Relaxed structures: BaAu2Sn2

Films of BaAu2Sn2 with (100) faces were cut to different thicknesses. Each has the bulk's composition, and bare surfaces. The in-plane lattice was held at the bulk's, and all atoms relaxed.

BaAu2Sn2 (P4/nmm), relaxed in r2SCAN (VASP):
{"group": "P4/nmm", "origin": 2, "cell": {"a": 4.839, "c": 11.255}, "sites": [["Au", "2a", 0.25, 0.75, 0], ["Au", "2c", 0.25, 0.25, 0.3692], ["Ba", "2c", 0.25, 0.25, 0.7579], ["Sn", "2b", 0.25, 0.75, 0.5], ["Sn", "2c", 0.25, 0.25, 0.1251]]}

BaAu2Sn2 (P4/nmm), relaxed in PBEsol (GPAW):
{"group": "P4/nmm", "origin": 2, "cell": {"a": 4.775, "c": 11.226}, "sites": [["Au", "2a", 0.25, 0.75, 0], ["Au", "2c", 0.25, 0.25, 0.368], ["Ba", "2c", 0.25, 0.25, 0.7577], ["Sn", "2b", 0.25, 0.75, 0.5], ["Sn", "2c", 0.25, 0.25, 0.1259]]}

The (100) surface of BaAu2Sn2 (P4/nmm), 4.8 Å film, relaxed in r2SCAN (VASP):
10
Lattice="4.8386 0 0 0 11.2555 0 0 0 15.3818" pbc="T T F"
Sn 0 1.186 6.224
Ba 0 8.742 6.371
Au 2.419 0.033 6.58
Sn 2.419 5.317 6.577
Au 0 3.767 7.144
Au 2.419 7.488 8.237
Sn 0 5.939 8.805
Au 0 11.222 8.802
Ba 2.419 2.514 9.011
Sn 2.419 10.069 9.157

The (100) surface of BaAu2Sn2 (P4/nmm), 4.8 Å film, relaxed in PBEsol (GPAW):
10
Lattice="4.775 0 0 0 11.2268 0 0 0 15.3818" pbc="T T F"
Sn 0 1.215 6.227
Ba 0 8.764 6.376
Au 2.388 0.022 6.611
Sn 2.388 5.245 6.592
Au 0 3.779 7.171
Au 2.388 7.448 8.211
Sn 0 5.982 8.789
Au 0 11.205 8.771
Ba 2.388 2.463 9.005
Sn 2.388 10.012 9.154

The (100) surface of BaAu2Sn2 (P4/nmm), 7.1 Å film, relaxed in r2SCAN (VASP):
15
Lattice="4.8386 0 0 0 11.2555 0 0 0 17.7635" pbc="T T F"
Sn 0 1.303 6.275
Au 2.419 0.063 6.416
Sn 2.419 5.492 6.459
Ba 0 8.634 6.473
Au 0 4.027 6.784
Au 0 0.074 8.882
Ba 2.419 2.65 8.882
Sn 0 5.827 8.882
Au 2.419 7.198 8.882
Sn 2.419 9.95 8.882
Au 0 4.027 10.98
Au 2.419 0.063 11.347
Sn 2.419 5.492 11.304
Ba 0 8.634 11.291
Sn 0 1.303 11.489

The (100) surface of BaAu2Sn2 (P4/nmm), 7.1 Å film, relaxed in PBEsol (GPAW):
15
Lattice="4.775 0 0 0 11.2268 0 0 0 17.7635" pbc="T T F"
Sn 0 1.353 6.358
Sn 2.388 5.536 6.405
Ba 0 8.566 6.517
Au 2.388 0.054 6.563
Au 0 4.092 6.689
Au 0 0.07 8.882
Ba 2.388 2.698 8.882
Sn 0 5.732 8.882
Au 2.388 7.072 8.882
Sn 2.388 9.798 8.882
Au 0 4.092 11.075
Au 2.388 0.054 11.2
Ba 0 8.566 11.246
Sn 0 1.353 11.406
Sn 2.388 5.536 11.359

The (100) surface of BaAu2Sn2 (P4/nmm), 9.5 Å film, relaxed in r2SCAN (VASP):
20
Lattice="4.8386 0 0 0 11.2555 0 0 0 20.1453" pbc="T T F"
Sn 0 1.378 6.127
Sn 2.419 5.568 6.397
Ba 0 8.531 6.541
Au 2.419 0.15 6.68
Au 0 4.087 6.663
Au 0 11.239 8.579
Ba 2.419 2.733 8.803
Au 2.419 7.13 8.811
Sn 0 5.689 8.871
Sn 2.419 9.916 9.074
Sn 0 1.34 11.071
Au 0 4.125 11.335
Sn 2.419 5.567 11.274
Ba 0 8.523 11.343
Au 2.419 0.017 11.566
Au 2.419 7.168 13.483
Au 0 11.106 13.465
Ba 2.419 2.724 13.605
Sn 0 5.687 13.748
Sn 2.419 9.878 14.019

The (100) surface of BaAu2Sn2 (P4/nmm), 9.5 Å film, relaxed in PBEsol (GPAW):
20
Lattice="4.775 0 0 0 11.2268 0 0 0 20.1453" pbc="T T F"
Sn 0 1.425 6.163
Sn 2.388 5.569 6.423
Ba 0 8.506 6.603
Au 2.388 0.176 6.726
Au 0 4.116 6.67
Au 0 11.225 8.579
Ba 2.388 2.74 8.817
Au 2.388 7.136 8.815
Sn 0 5.67 8.904
Sn 2.388 9.894 9.1
Sn 0 1.333 11.045
Sn 2.388 5.557 11.241
Au 0 4.091 11.33
Ba 0 8.487 11.328
Au 2.388 0.001 11.567
Au 0 11.051 13.419
Ba 2.388 2.721 13.542
Au 2.388 7.111 13.475
Sn 0 5.658 13.722
Sn 2.388 9.802 13.983
